Tetragonal SrCuIn3 from first principles

The starting structure is a calculated one from the Open Quantum Materials Database.

How was it computed?
The geometry is from r2SCAN (our DFT code, 500 eV cutoff) under symmetry constraints. Values from PBEsol (our DFT code) and the machine-learned potential MACE-MPA-0 follow a separate relaxation.

Computing times, on virtual CPUs of a shared AMD EPYC server
Method | k-points | One run
r2SCAN (our DFT code) | 8×8×8 | 81 s on 1 CPU
r2SCAN (VASP) | 8×8×8 | not given
PBEsol (our DFT code) | 8×8×8 | 46 s on 1 CPU
r2SCAN+SOC (our DFT code) | 8×8×8 | 2.8 min on 1 CPU
HSE06 (our DFT code) | 8×8×8 | 3.5 min on 8 CPUs
MACE-MPA-0 | n/a | under 1 s on 1 CPU
One run is the wall time to compute the 5-atom cell from scratch, at fixed geometry with those k-points, plus any analysis of its bands, orbitals and charges, which differs between methods.

The density of states is a broadened average over interpolated bands, and can be 20% or more from the value at the Fermi level itself.

Where are the atoms?
The crystal is tetragonal (I4mm). Its primitive cell in fractional coordinates:
a, b, c = 4.539, 4.539, 6.828 Å; α, β, γ = 109.41°, 109.41°, 90°
Cu 0.6133 0.6133 0.2266
Sr 0.0016 0.0016 0.0032
In 0.3985 0.3985 0.7969
In 0.7335 0.2335 0.4669
In 0.2335 0.7335 0.4669

What does the calculation predict?
Property | r2SCAN | PBEsol | MACE-MPA-0
Formation energy (eV/atom) | −0.389 | −0.317 | −0.300
Volume per atom (Å³) | 24.83 | 24.16 | 25.55
Bulk modulus (GPa) | n/a | 54 | 44
Density of states at E_F (states/eV per atom) | 0.36 | 0.38 | n/a
Shear modulus (GPa) | n/a | 27 | 20
Debye temperature from elasticity (K) | n/a | 227 | 198
Highest phonon at Γ (cm⁻¹) | n/a | 191 | 180

It has no band gap in r2SCAN. It has none in HSE06 either.

What is known of its stability?
At 0 K, PBEsol finds no imaginary vibration at the zone centre.